Relaxed structures from a DFT study of interstitial Ag in GeTe (R3m)

They can include metastable forms and reference structures, such as a clean host or a free molecule. Learned potentials proposed many of the starting structures, and made any amorphous part.

A periodic cell (AgGe25Te25, charge +1), relaxed in r2SCAN+rVV10:
51
Lattice="0 0 -10.8076 10.4285 6.0209 -3.6025 0 -12.0418 -3.6025" pbc="T T T"
Ge 8.309 -4.822 -14.452
Ge 10.391 -1.204 -14.453
Ge 8.321 2.197 -14.402
Te 2.062 -6.002 -12.977
Te 6.24 -5.999 -12.975
Te 4.166 -2.393 -12.967
Te 0.016 -9.584 -12.903
Te 8.356 -2.372 -12.93
Te 6.242 1.196 -12.918
Te 8.415 4.854 -12.696
Ge 4.074 -7.22 -10.96
Ge 2.048 -3.63 -10.908
Ge 6.179 -3.638 -10.939
Ge 8.293 -0.09 -10.896
Ge 4.128 -0.029 -10.87
Ge 6.204 3.576 -10.903
Ge 10.412 3.58 -10.847
Ge 0.092 0.052 -10.715
Te 8.345 -4.679 -9.466
Te 2.098 -8.414 -9.362
Te 4.184 -4.822 -9.357
Te 6.265 -1.229 -9.372
Te 4.165 2.404 -9.352
Te 8.353 2.379 -9.37
Te 0.048 -4.802 -9.311
Te 2.139 -1.216 -9.307
Ge 8.272 4.763 -7.521
Ge 6.226 1.105 -7.353
Ge 0.018 -9.649 -7.332
Ge 2.033 -6.06 -7.264
Ge 8.309 -2.449 -7.307
Ge 10.364 1.14 -7.337
Ge 2.088 1.201 -7.29
Ge 6.062 -5.951 -7.197
Ge 4.151 -2.458 -7.25
Te 6.136 3.542 -5.952
Te 0.014 -7.237 -5.758
Te 4.196 -0.003 -5.762
Te 8.35 0.01 -5.753
Te 4.154 -7.241 -5.713
Te 2.127 -3.623 -5.728
Te 6.292 -3.584 -5.705
Te 0.038 0.021 -5.734
Ag 8.283 4.781 -4.665
Ge 2.04 -8.461 -3.66
Ge 4.074 -4.83 -3.695
Ge 2.085 -1.18 -3.739
Ge 6.201 -1.24 -3.661
Ge 4.128 2.374 -3.674
Te 0.113 -2.471 -2.273
Te 2.105 1.213 -2.129

A periodic cell (AgGe25Te25, charge -1), relaxed in r2SCAN+rVV10:
51
Lattice="0 0 -10.8076 10.4285 6.0209 -3.6025 0 -12.0418 -3.6025" pbc="T T T"
Te 10.423 -3.627 -16.491
Te 8.28 -7.258 -16.177
Ge 8.353 -4.856 -14.498
Ge 10.417 -1.231 -14.453
Ge 8.325 2.231 -14.365
Te 2.094 -6.01 -12.961
Te 6.242 -6.019 -12.899
Te 4.207 -2.38 -12.944
Te 8.382 -2.375 -12.916
Te 6.219 1.2 -12.877
Ge 8.32 -7.235 -11.159
Ge 4.146 -7.215 -10.983
Ge 2.052 -3.616 -10.901
Ge 6.222 -3.633 -10.911
Ge 8.302 -0.061 -10.895
Ge 4.12 0.012 -10.863
Ge 6.273 3.621 -10.925
Ge 10.398 3.64 -10.886
Te 8.416 -4.655 -9.424
Te 6.274 -1.208 -9.357
Te 2.117 -8.425 -9.325
Te 0.065 -4.8 -9.289
Te 4.23 -4.821 -9.319
Te 2.076 -1.204 -9.291
Te 8.342 2.394 -9.299
Te 4.12 2.376 -9.232
Ge 0.084 -9.608 -7.373
Ge 2.112 1.216 -7.355
Ge 6.255 1.173 -7.375
Ge 2.075 -6.059 -7.264
Ge 4.146 -2.417 -7.258
Ge 8.325 -2.449 -7.298
Ge 10.398 1.175 -7.314
Ge 6.123 -5.965 -7.161
Te 6.073 3.507 -5.822
Te 4.154 -7.262 -5.674
Te 0.047 -7.215 -5.739
Te 2.139 -3.603 -5.717
Te 6.306 -3.572 -5.685
Te 4.2 0.017 -5.728
Te 8.37 0.047 -5.718
Te 0.003 0.001 -5.65
Ag 8.295 4.751 -4.663
Ge 0.152 -11.952 -3.759
Ge 2.155 -1.148 -3.775
Ge 4.138 2.385 -3.778
Ge 2.076 -8.485 -3.663
Ge 4.103 -4.83 -3.692
Ge 6.223 -1.206 -3.66
Te 0.192 -2.44 -2.23
Te 2.077 1.195 -2.074

A periodic cell (AgGe25Te25, atomic moments summing to 0.5 μB), relaxed in r2SCAN+rVV10:
51
Lattice="0 0 -10.8076 10.4285 6.0209 -3.6025 0 -12.0418 -3.6025" pbc="T T T"
Ge 8.335 -4.843 -14.474
Ge 10.401 -1.219 -14.449
Ge 8.32 2.213 -14.357
Te 2.089 -6.007 -12.953
Te 0.007 -9.627 -12.891
Te 6.25 -6.011 -12.921
Te 4.183 -2.39 -12.949
Te 8.37 -2.377 -12.915
Te 6.232 1.201 -12.897
Te 8.338 4.814 -12.62
Ge 4.137 -7.214 -10.965
Ge 2.054 -3.625 -10.895
Ge 6.194 -3.626 -10.923
Ge 8.303 -0.071 -10.884
Ge 6.276 3.621 -10.933
Ge 10.402 3.617 -10.866
Ge 4.121 -0.011 -10.842
Te 8.38 -4.667 -9.456
Te 2.115 -8.414 -9.342
Te 0.061 -4.811 -9.29
Te 4.21 -4.821 -9.325
Te 2.099 -1.207 -9.292
Te 6.274 -1.216 -9.35
Te 4.15 2.391 -9.282
Te 8.351 2.395 -9.32
Ge 8.343 4.817 -7.55
Ge 6.252 1.158 -7.359
Ge 0.067 -9.625 -7.344
Ge 2.052 -6.055 -7.257
Ge 4.15 -2.433 -7.254
Ge 8.32 -2.441 -7.292
Ge 10.391 1.149 -7.323
Ge 2.13 1.226 -7.325
Ge 6.092 -5.96 -7.151
Te 6.116 3.527 -5.845
Te 0.028 -7.23 -5.741
Te 4.158 -7.25 -5.692
Te 2.133 -3.61 -5.715
Te 6.295 -3.571 -5.688
Te 0.016 0.009 -5.685
Te 4.204 0.008 -5.742
Te 8.361 0.032 -5.724
Ag 8.312 4.772 -4.637
Ge 4.176 2.409 -3.775
Ge 4.094 -4.825 -3.682
Ge 2.13 -1.154 -3.746
Ge 6.214 -1.226 -3.655
Ge 2.057 -8.477 -3.637
Te 0.161 -2.46 -2.258
Te 2.102 1.21 -2.079
Ge 0.199 0.113 -0.107

A periodic cell (AgGe25Te25, charge +1), relaxed in r2SCAN+rVV10:
51
Lattice="0 0 -10.8076 10.4285 6.0209 -3.6025 0 -12.0418 -3.6025" pbc="T T T"
Ge 10.411 -1.317 -14.554
Ge 6.219 -8.43 -14.425
Ge 4.188 -4.828 -14.418
Ge 8.336 -4.825 -14.423
Te 10.311 1.13 -13.206
Te 0.036 -9.655 -12.954
Te 2.124 -6.017 -12.954
Te 6.332 -6.009 -12.885
Te 4.24 -2.365 -12.897
Te 8.393 -2.394 -12.938
Te 6.29 1.247 -12.939
Te 8.376 4.831 -12.936
Ge 2.036 -3.636 -11.086
Ge 4.128 -7.241 -10.896
Ge 8.271 -7.203 -10.858
Ge 6.272 -3.577 -10.892
Ge 4.225 0.01 -10.903
Ge 10.405 -3.626 -10.821
Ge 8.326 -0.003 -10.849
Ge 10.186 3.767 -10.803
Te 4.276 -4.819 -9.423
Te 2.137 -1.081 -9.448
Te 0.058 -11.984 -9.278
Te 2.112 -8.396 -9.327
Te 6.252 -8.38 -9.35
Te 8.37 -4.782 -9.324
Te 6.305 -1.173 -9.312
Te 4.208 2.429 -9.323
Te 8.35 2.43 -9.296
Ag 1.851 -3.657 -8.149
Ge 6.214 -5.999 -7.282
Ge 10.385 -6.037 -7.302
Ge 2.082 1.18 -7.275
Ge 10.406 1.198 -7.266
Ge 4.154 -9.627 -7.226
Ge 2.09 -6.235 -7.174
Ge 8.323 -2.422 -7.234
Ge 6.23 1.198 -7.239
Ge 4.248 -2.371 -7.073
Te 2.132 -10.776 -5.689
Te 0.015 -7.216 -5.686
Te 4.244 -7.201 -5.679
Te 6.336 -3.602 -5.67
Te 8.352 0.012 -5.724
Te 4.217 0.064 -5.678
Te 2.221 -3.557 -5.413
Ge 2.064 -8.492 -3.66
Ge 8.241 2.445 -3.747
Ge 2.087 -1.19 -3.617
Ge 6.283 -1.183 -3.649
Te 0.019 -2.371 -2.144

A periodic cell (AgGe25Te25, charge +1), relaxed in r2SCAN+rVV10:
51
Lattice="0 0 -10.8076 10.4285 6.0209 -3.6025 0 -12.0418 -3.6025" pbc="T T T"
Ge 8.309 -4.817 -14.468
Ge 10.398 -1.234 -14.428
Te 4.193 -2.422 -12.955
Te 0.012 -9.64 -12.907
Te 2.107 -6.012 -12.945
Te 6.26 -6.022 -12.912
Te 8.36 -2.41 -12.912
Te 6.29 1.209 -12.925
Te 8.37 4.831 -12.902
Ge 4.141 -6.917 -10.972
Ge 6.275 -3.641 -10.873
Ge 10.412 -3.608 -10.887
Ge 4.118 -0.089 -10.936
Ge 8.31 -0.013 -10.863
Ge 6.262 3.614 -10.938
Ge 10.411 3.581 -10.866
Ge 2.033 -3.637 -10.84
Te 4.147 2.39 -9.631
Te 2.018 -8.337 -9.276
Te 0.036 -4.813 -9.307
Te 8.384 -4.788 -9.326
Te 4.215 -4.739 -9.3
Te 2.09 -1.194 -9.304
Te 6.276 -1.193 -9.339
Te 8.341 2.408 -9.308
Te 10.402 6.002 -9.318
Ge 6.51 1.021 -7.369
Ge 2.036 -6.037 -7.256
Ge 1.891 1.085 -7.294
Ge 10.415 1.234 -7.27
Ge 6.248 -6.037 -7.241
Ge 4.132 -2.419 -7.224
Ge 8.297 -2.448 -7.238
Ge 8.346 4.815 -7.227
Ag 4.3 2.484 -6.87
Te 0.001 -7.202 -5.747
Te 4.19 -7.203 -5.718
Te 2.095 -3.6 -5.71
Te 6.278 -3.588 -5.703
Te 4.219 -0.105 -5.672
Te 8.433 -0.002 -5.703
Te 6.439 3.718 -5.601
Ge 1.984 -8.438 -3.73
Ge 4.147 -4.843 -3.661
Ge 2.08 -1.225 -3.682
Ge 6.221 -1.243 -3.654
Ge 4.138 2.387 -3.57
Ge 8.328 2.407 -3.643
Ge 10.392 5.997 -3.648
Te 0.048 -2.39 -2.118
Te 2.083 1.2 -2.117

A periodic cell (AgGe25Te25, atomic moments summing to 0.5 μB), relaxed in r2SCAN+rVV10:
51
Lattice="0 0 -10.8076 10.4285 6.0209 -3.6025 0 -12.0418 -3.6025" pbc="T T T"
Ge 8.216 -4.81 -14.502
Ge 10.364 -1.22 -14.475
Te 6.243 -6.037 -12.956
Te 4.373 -2.54 -13.009
Te 8.331 -2.389 -12.962
Te 0.006 -9.607 -12.901
Te 4.157 -9.618 -12.888
Te 2.081 -5.983 -12.918
Te 10.405 -6.011 -12.943
Te 6.208 1.182 -12.875
Te 10.373 1.188 -12.884
Te 8.296 4.785 -12.883
Ag 2.116 -1.176 -12.216
Ge 2.057 -10.848 -10.897
Ge 4.112 -7.233 -10.853
Ge 8.296 -7.224 -10.912
Ge 6.221 -3.633 -10.862
Ge 10.322 -3.597 -10.917
Ge 8.274 0.013 -10.853
Ge 4.286 0.085 -10.864
Ge 6.227 3.574 -10.865
Ge 10.407 3.621 -10.949
Ge 2.015 -3.715 -10.751
Te 2.081 -8.411 -9.332
Te 6.25 -8.42 -9.348
Te 4.192 -4.816 -9.295
Te 8.377 -4.829 -9.315
Te 6.254 -1.211 -9.283
Te 10.4 -1.198 -9.347
Te 8.299 2.394 -9.283
Te 2.039 -1.228 -9.157
Ge 6.298 1.251 -7.367
Ge 2.008 -6.093 -7.292
Ge 6.195 -6.042 -7.27
Ge 4.111 -2.409 -7.281
Ge 8.29 -2.431 -7.251
Ge 10.384 1.179 -7.3
Ge 10.291 -6.011 -7.163
Te 2.066 -10.587 -5.82
Te 4.177 -7.228 -5.76
Te 2.07 -3.624 -5.723
Te 6.255 -3.613 -5.728
Te 4.149 -0.005 -5.704
Te 8.328 -0.003 -5.742
Te 10.215 3.499 -5.721
Ge 2.076 -1.171 -4.128
Ge 2.03 -8.427 -3.658
Ge 4.112 -4.888 -3.712
Ge 6.257 -1.171 -3.716
Ge 4.198 2.422 -3.725
Ge 8.307 2.406 -3.731

A periodic cell (AgGe25Te25, atomic moments summing to 0.5 μB), relaxed in r2SCAN+rVV10:
51
Lattice="0 0 -10.8076 10.4285 6.0209 -3.6025 0 -12.0418 -3.6025" pbc="T T T"
Te 8.375 -7.196 -16.523
Ge 6.191 -8.435 -14.555
Ge 8.305 -4.825 -14.473
Ge 10.414 -1.237 -14.456
Ge 8.344 2.382 -14.415
Te 0.023 -9.626 -12.944
Te 4.177 -9.627 -12.948
Te 2.133 -6.025 -12.914
Te 6.28 -6.002 -12.942
Te 4.158 -2.406 -12.883
Te 8.363 -2.416 -12.924
Te 6.267 1.202 -12.912
Ge 4.155 -0.027 -10.953
Ge 8.334 -0.025 -10.998
Ge 2.022 -10.863 -10.873
Ge 4.125 -7.252 -10.859
Ge 8.292 -7.048 -10.853
Ge 2.094 -3.594 -10.926
Ge 6.189 -3.648 -10.912
Ge 10.407 -3.622 -10.886
Te 8.37 2.434 -9.623
Te 0.008 -12.034 -9.32
Te 2.137 -8.443 -9.3
Te 0.024 -4.829 -9.291
Te 4.181 -4.79 -9.332
Te 8.371 -4.732 -9.309
Te 2.124 -1.186 -9.335
Te 6.248 -1.202 -9.308
Te 6.202 -8.267 -9.236
Ge 5.896 1.004 -7.488
Ge 0.075 -2.388 -7.369
Ge 4.183 -2.421 -7.369
Ge 4.149 -9.639 -7.287
Ge 2.058 -6.034 -7.285
Ge 6.223 -6.012 -7.251
Ge 8.274 -2.399 -7.224
Ag 8.167 2.169 -6.863
Te 0.024 -7.197 -5.736
Te 4.183 -7.196 -5.741
Te 2.102 -3.615 -5.695
Te 6.248 -3.577 -5.703
Te 4.137 -0.031 -5.704
Te 8.383 -0.203 -5.5
Ge 0.259 -4.868 -3.823
Ge 1.997 -8.448 -3.71
Ge 4.148 -4.811 -3.661
Ge 2.055 -1.238 -3.678
Ge 6.267 -1.206 -3.727
Ge 10.424 6.001 -3.668
Te 0.061 -2.365 -2.083
Te 2.116 1.213 -2.128

A periodic cell (AgGe25Te25, charge -1), relaxed in r2SCAN+rVV10:
51
Lattice="0 0 -10.8076 10.4285 6.0209 -3.6025 0 -12.0418 -3.6025" pbc="T T T"
Ge 8.343 -4.872 -14.394
Ge 2.032 -8.503 -14.302
Te 8.359 -2.398 -12.952
Te 6.252 1.268 -12.968
Te 6.244 -6.067 -12.88
Te 4.12 -2.408 -12.906
Te 8.37 4.792 -12.89
Te 1.993 -6.053 -12.832
Te 0.102 -9.723 -12.702
Ge 8.417 0.089 -11.157
Ge 6.288 -3.605 -11.001
Ge 0.034 -7.184 -10.929
Ge 4.176 -7.152 -10.854
Ge 2.159 -3.604 -10.92
Ge 10.407 -3.606 -10.946
Ge 4.075 0.056 -10.936
Ge 6.243 3.605 -10.858
Ge 0.065 -0.066 -10.756
Ge 10.424 3.566 -10.802
Te 6.358 -1.05 -9.749
Te 8.302 -4.875 -9.486
Te 0.05 -4.763 -9.381
Te 8.342 2.389 -9.38
Te 2.094 -8.404 -9.321
Te 6.252 -8.375 -9.308
Te 4.248 -4.745 -9.328
Te 2.171 -1.217 -9.307
Te 4.201 2.413 -9.299
Ag 9.331 -2.909 -7.803
Ge 4.113 -9.608 -7.255
Ge 2.141 -5.968 -7.335
Ge 7.109 -1.917 -7.262
Ge 8.345 4.747 -7.312
Ge 2.096 1.167 -7.227
Ge 6.208 -6.046 -7.146
Ge 4.547 -2.329 -7.062
Ge 6.178 1.24 -7.126
Te 0.006 -7.099 -5.921
Te 2.051 -10.798 -5.751
Te 4.141 -7.219 -5.712
Te 0.033 -0.03 -5.692
Te 2.03 -3.655 -5.577
Te 4.172 0.024 -5.588
Te 8.243 0.027 -5.63
Te 6.119 -3.817 -5.339
Ge 0.105 -4.783 -3.773
Ge 6.258 -1.16 -3.666
Ge 8.312 2.404 -3.711
Ge 4.127 -4.838 -3.615
Ge 2.054 -1.232 -3.626
Te 0.006 -2.415 -2.101

A periodic cell (AgGe25Te25, charge -1), relaxed in r2SCAN+rVV10:
51
Lattice="0 0 -10.8076 10.4285 6.0209 -3.6025 0 -12.0418 -3.6025" pbc="T T T"
Te 8.168 -7.135 -16.226
Te 10.124 -3.503 -16.039
Ge 6.2 -8.443 -14.467
Ge 8.277 -4.796 -14.441
Ge 0.728 -11.131 -14.294
Ge 10.356 -1.155 -14.322
Te 4.133 -9.633 -12.88
Te 2.025 -6.039 -12.858
Te 10.394 -5.976 -12.896
Te 4.163 -2.373 -12.932
Te 6.239 1.266 -12.94
Te 10.42 1.348 -12.906
Te 6.131 -6.039 -12.783
Te 8.264 -2.328 -12.801
Ge 8.313 -7.219 -11.006
Ge 2.017 -3.712 -10.991
Ge 10.427 -3.61 -10.954
Ge 2.064 -10.841 -10.852
Ge 4.194 -7.201 -10.931
Ge 6.208 -3.663 -10.906
Ge 8.329 -0.063 -10.855
Ge 10.327 3.641 -10.878
Ge 4.217 -0.05 -10.773
Te 6.299 -8.35 -9.356
Te 8.324 -4.716 -9.403
Te 2.076 -8.354 -9.284
Te 4.136 -4.772 -9.305
Te 6.3 -1.18 -9.282
Te 2.124 -1.067 -9.278
Te 8.323 2.458 -9.323
Ge 2.055 -6.098 -7.284
Ge 4.108 -2.413 -7.293
Ge 10.386 1.041 -7.328
Ge 6.252 1.202 -7.294
Ge 6.12 -6.05 -7.218
Ge 8.245 -2.464 -7.146
Te 2.089 -3.584 -5.752
Te 0.011 -7.24 -5.728
Te 4.125 -7.215 -5.733
Te 6.188 -3.561 -5.687
Te 4.209 0.07 -5.746
Te 8.329 0.071 -5.688
Ag 9.481 5.199 -4.157
Ge 2.08 -8.98 -3.87
Ge 4.27 2.452 -3.895
Ge 2.135 -1.325 -3.825
Ge 4.039 -4.899 -3.57
Ge 6.204 -1.234 -3.641
Ge 8.267 2.428 -3.584
Te 0.099 -2.492 -2.377
Te 2.276 1.256 -2.425

A periodic cell (AgGe50Te50, charge +1), relaxed in r2SCAN+rVV10:
101
Lattice="10.4285 -6.0209 -7.205 0 12.0418 -7.205 10.4285 6.0209 7.205" pbc="T T T"
Ge 10.493 6.086 -14.265
Ge 10.426 3.536 -10.86
Ge 8.344 7.205 -10.77
Ge 12.515 7.166 -10.844
Te 16.54 9.599 -9.613
Te 10.42 -1.134 -9.369
Te 8.338 2.46 -9.378
Te 12.513 2.464 -9.365
Te 10.432 6.077 -9.354
Te 14.588 6.065 -9.376
Te 4.179 9.709 -9.369
Te 12.497 9.712 -9.374
Te 6.242 6.071 -9.349
Te 8.34 9.743 -9.311
Ag 18.727 10.708 -8.282
Ge 10.407 1.154 -7.255
Ge 6.25 8.323 -7.263
Ge 10.438 8.329 -7.263
Ge 14.601 8.375 -7.285
Ge 8.349 11.901 -7.286
Ge 4.188 11.972 -7.255
Ge 12.51 11.976 -7.254
Ge 8.352 4.747 -7.238
Ge 12.513 4.754 -7.24
Ge 16.604 12.111 -7.04
Te 8.336 0.072 -5.769
Te 12.491 0.081 -5.79
Te 6.262 3.673 -5.757
Te 10.422 3.671 -5.758
Te 14.589 3.675 -5.768
Te 4.148 7.275 -5.789
Te 8.337 7.265 -5.771
Te 12.527 7.277 -5.786
Te 16.667 7.275 -5.786
Te 6.256 10.851 -5.802
Te 10.425 10.856 -5.802
Te 10.433 -3.478 -5.721
Te 2.117 10.898 -5.72
Te 14.551 10.892 -5.709
Te 18.759 11.051 -5.496
Ge 14.498 -1.213 -3.752
Ge 16.663 2.367 -3.674
Ge 6.266 5.956 -3.65
Ge 10.431 5.956 -3.653
Ge 8.347 9.533 -3.66
Ge 16.686 9.551 -3.651
Ge 6.234 13.102 -3.724
Ge 10.458 13.116 -3.711
Ge 6.27 -1.212 -3.594
Ge 10.419 -1.214 -3.599
Ge 4.16 2.363 -3.622
Ge 8.348 2.368 -3.628
Ge 12.536 2.363 -3.617
Ge 2.082 5.968 -3.638
Ge 14.613 5.961 -3.641
Ge 18.773 5.956 -3.649
Ge 4.165 9.559 -3.643
Ge 12.523 9.56 -3.64
Ge 14.606 13.183 -3.634
Te 10.544 15.637 -2.396
Te 2.07 1.261 -2.153
Te 14.612 1.262 -2.151
Te 18.771 1.359 -2.223
Te 4.16 4.89 -2.164
Te 8.342 4.884 -2.169
Te 12.518 4.885 -2.164
Te 16.687 4.887 -2.162
Te 6.259 8.48 -2.167
Te 10.418 8.479 -2.162
Te 14.59 8.475 -2.158
Te 8.337 12.092 -2.179
Te 12.515 12.09 -2.163
Te 6.245 1.303 -2.137
Te 10.434 1.3 -2.134
Ge 2.09 3.573 -0.055
Ge 6.241 3.564 -0.051
Ge 10.448 3.563 -0.053
Ge 14.603 3.577 -0.054
Ge 18.773 3.568 -0.053
Ge 4.143 7.186 -0.063
Ge 8.344 7.182 -0.054
Ge 12.544 7.186 -0.059
Ge 6.244 10.746 -0.059
Ge 10.441 10.748 -0.06
Ge 8.339 14.173 -0.079
Ge 12.515 14.396 -0.076
Ge 16.711 7.181 -0.046
Ge 14.613 10.769 -0.035
Te 8.336 2.438 1.389
Te 4.153 2.475 1.418
Te 12.521 2.475 1.421
Te 6.24 6.108 1.421
Te 10.432 6.106 1.424
Te 14.612 6.104 1.42
Te 8.335 9.702 1.418
Te 12.512 9.693 1.436
Te 10.431 13.295 1.422
Te 16.668 2.546 1.491
Ge 8.346 4.636 3.276
Ge 12.615 4.802 3.461
Ge 10.462 8.384 3.526

A periodic cell (AgGe50Te50, charge -1), relaxed in r2SCAN+rVV10:
101
Lattice="10.4285 -6.0209 -7.205 0 12.0418 -7.205 10.4285 6.0209 7.205" pbc="T T T"
Ge 10.405 3.538 -10.814
Ge 8.36 7.131 -10.83
Ge 12.547 7.155 -10.842
Te 10.427 -1.128 -9.472
Te 8.335 2.405 -9.362
Te 10.447 6.06 -9.354
Te 16.695 9.697 -9.36
Te 12.505 2.454 -9.343
Te 6.277 6.05 -9.331
Te 14.618 6.059 -9.335
Te 4.163 9.67 -9.332
Te 8.374 9.662 -9.35
Te 12.538 9.697 -9.333
Ge 12.5 4.753 -7.296
Ge 10.402 8.373 -7.26
Ge 14.605 8.369 -7.291
Ge 10.408 1.133 -7.174
Ge 8.357 4.73 -7.239
Ge 6.287 8.353 -7.245
Ge 0.072 12.014 -7.159
Ge 4.197 11.973 -7.212
Ge 8.369 11.96 -7.226
Ge 12.516 11.997 -7.198
Ge 16.688 11.993 -7.204
Ge 6.231 1.081 -7.023
Te 12.527 0.053 -5.752
Te 10.442 3.669 -5.761
Te 14.569 3.683 -5.834
Te 4.192 7.277 -5.775
Te 8.347 7.278 -5.76
Te 12.496 7.311 -5.804
Te 16.695 7.319 -5.826
Te 14.61 10.886 -5.758
Te 18.788 10.9 -5.754
Te 6.274 3.718 -5.693
Te 2.129 10.867 -5.729
Te 6.272 10.879 -5.744
Te 10.438 10.876 -5.739
Te 10.563 -3.601 -5.614
Te 8.382 0.163 -5.533
Ge 18.973 5.99 -3.971
Ge 14.432 6.014 -3.86
Ge 16.675 2.208 -3.837
Ge 2.123 5.946 -3.694
Ge 10.542 13.217 -3.67
Ge 14.696 13.2 -3.679
Ge 6.283 -1.346 -3.611
Ge 10.463 -1.289 -3.631
Ge 14.61 -1.223 -3.6
Ge 8.374 2.314 -3.593
Ge 4.188 2.356 -3.569
Ge 12.545 2.356 -3.623
Ge 10.46 5.947 -3.618
Ge 6.291 5.962 -3.629
Ge 16.713 9.542 -3.626
Ge 4.177 9.568 -3.604
Ge 8.358 9.59 -3.606
Ge 12.57 9.574 -3.603
Ge 6.28 13.165 -3.608
Te 16.723 4.895 -2.877
Te 18.752 1.214 -2.312
Te 2.068 1.256 -2.152
Te 14.649 1.322 -2.155
Te 4.18 4.896 -2.156
Te 12.548 4.877 -2.167
Te 6.269 1.239 -2.141
Te 10.476 1.262 -2.125
Te 8.357 4.91 -2.125
Te 14.634 8.444 -2.14
Te 6.264 8.497 -2.134
Te 10.451 8.489 -2.148
Te 8.346 12.1 -2.133
Te 12.533 12.084 -2.129
Te 10.418 15.703 -2.133
Ag 19.381 3.207 -0.416
Ge 17.266 4.51 -0.335
Ge 6.287 3.469 -0.074
Ge 4.162 7.143 -0.078
Ge 8.376 7.117 -0.093
Ge 6.297 10.803 -0.1
Ge 10.527 10.809 -0.148
Ge 8.384 14.403 -0.1
Ge 12.598 14.384 -0.107
Ge 2.109 3.504 0.045
Ge 10.468 3.465 -0.006
Ge 12.525 7.156 -0.006
Ge 14.652 10.756 -0.044
Ge 14.83 3.702 0.148
Te 6.263 6.017 1.345
Te 8.413 9.726 1.348
Te 8.34 2.411 1.442
Te 10.435 6.054 1.437
Te 12.535 9.697 1.433
Te 10.487 13.325 1.368
Te 4.218 2.448 1.475
Te 12.457 2.42 1.553
Te 14.524 6.115 1.625
Te 16.627 2.359 1.694
Ge 8.368 4.71 3.531
Ge 10.459 8.332 3.474
Ge 12.517 4.724 3.586

A periodic cell (AgGe50Te50, atomic moments summing to 0.5 μB), relaxed in r2SCAN+rVV10:
101
Lattice="10.4285 -6.0209 -7.205 0 12.0418 -7.205 10.4285 6.0209 7.205" pbc="T T T"
Ge 10.464 6.074 -14.253
Ge 10.43 3.533 -10.839
Ge 12.515 7.135 -10.847
Ge 8.345 7.202 -10.75
Te 16.546 9.608 -9.614
Te 10.431 -1.121 -9.365
Te 8.345 2.464 -9.35
Te 12.535 2.453 -9.355
Te 14.599 6.053 -9.382
Te 4.184 9.704 -9.382
Te 12.509 9.7 -9.383
Te 6.243 6.062 -9.341
Te 10.449 6.067 -9.345
Te 8.344 9.773 -9.288
Ag 18.76 10.689 -8.243
Ge 6.249 8.333 -7.258
Ge 10.44 8.336 -7.256
Ge 14.615 8.363 -7.292
Ge 8.348 11.914 -7.288
Ge 4.166 11.952 -7.281
Ge 12.523 11.953 -7.278
Ge 10.407 1.165 -7.243
Ge 8.35 4.751 -7.224
Ge 12.52 4.752 -7.23
Ge 16.645 12.101 -7.038
Te 8.347 0.084 -5.754
Te 12.505 0.086 -5.78
Te 14.608 3.675 -5.76
Te 4.152 7.268 -5.791
Te 8.347 7.279 -5.76
Te 12.541 7.272 -5.791
Te 16.68 7.275 -5.775
Te 6.247 10.854 -5.817
Te 10.446 10.856 -5.814
Te 10.432 -3.476 -5.731
Te 6.267 3.679 -5.75
Te 10.43 3.68 -5.745
Te 2.115 10.877 -5.731
Te 14.577 10.877 -5.727
Te 18.767 11.08 -5.424
Ge 14.497 -1.242 -3.779
Ge 8.349 9.538 -3.66
Ge 6.239 13.113 -3.716
Ge 10.46 13.126 -3.707
Ge 6.279 -1.206 -3.587
Ge 10.416 -1.21 -3.591
Ge 4.144 2.366 -3.622
Ge 8.348 2.367 -3.632
Ge 12.552 2.367 -3.616
Ge 16.674 2.382 -3.648
Ge 2.094 5.977 -3.634
Ge 6.268 5.961 -3.638
Ge 10.434 5.961 -3.636
Ge 14.605 5.979 -3.636
Ge 18.778 5.978 -3.64
Ge 4.166 9.555 -3.641
Ge 12.528 9.557 -3.631
Ge 16.694 9.556 -3.633
Ge 14.609 13.161 -3.636
Te 10.576 15.636 -2.397
Te 2.07 1.259 -2.15
Te 18.783 1.38 -2.198
Te 4.17 4.889 -2.156
Te 8.35 4.89 -2.161
Te 12.529 4.887 -2.156
Te 16.692 4.903 -2.161
Te 6.276 8.486 -2.167
Te 10.42 8.487 -2.162
Te 8.348 12.107 -2.176
Te 12.524 12.08 -2.17
Te 6.247 1.309 -2.141
Te 10.451 1.309 -2.14
Te 14.629 1.262 -2.14
Te 14.587 8.472 -2.143
Ge 2.085 3.566 -0.074
Ge 14.616 3.568 -0.071
Ge 18.774 3.565 -0.066
Ge 4.15 7.192 -0.051
Ge 12.556 7.193 -0.052
Ge 8.348 14.166 -0.085
Ge 12.512 14.383 -0.08
Ge 6.242 3.578 -0.04
Ge 10.459 3.574 -0.042
Ge 8.349 7.191 -0.05
Ge 16.717 7.188 -0.037
Ge 6.26 10.758 -0.042
Ge 10.444 10.76 -0.041
Ge 14.606 10.769 -0.03
Te 4.153 2.474 1.414
Te 8.35 2.454 1.4
Te 12.544 2.471 1.414
Te 6.261 6.117 1.44
Te 10.438 6.118 1.439
Te 14.619 6.106 1.432
Te 8.352 9.708 1.438
Te 12.519 9.691 1.447
Te 10.444 13.296 1.434
Te 16.69 2.548 1.483
Ge 8.359 4.628 3.3
Ge 12.623 4.778 3.425
Ge 10.455 8.402 3.544
